Relaxed structures: MnFeCo3Ni3

In MnFeCo3Ni3, every Ni atom was replaced by Pd or Pt. Each began in the structure of MnFeCo3Ni3, and the atoms and the lattice relaxed within its symmetry.

MnFeCo3Pt3 (R-3m), held on the lattice of MnFeCo3Ni3, spin-polarized, relaxed in PBEsol (Quantum ESPRESSO):
{"group": "R-3m", "cell": {"a": 4.921, "c": 12.172}, "sites": [["Co", "9d", 0, 0.5, 0.5], ["Fe", "3a", 0, 0, 0], ["Mn", "3b", 0, 0, 0.5], ["Pt", "9e", 0, 0.5, 0]]}
